Relaxed structures: AgCu2Al

In AgCu2Al, every Ag atom was replaced by Ru or Pt. Each began in the structure of AgCu2Al, and the atoms and the lattice relaxed within its symmetry.

RuCu2Al (R-3m), held on the lattice of AgCu2Al, relaxed in PBE (VASP):
{"group": "R-3m", "cell": {"a": 4.3, "c": 21.153}, "sites": [["Al", "3a", 0, 0, 0], ["Al", "3b", 0, 0, 0.5], ["Cu", "6c", 0, 0, 0.1218], ["Cu", "6c", 0, 0, 0.2452], ["Ru", "6c", 0, 0, 0.3752]]}
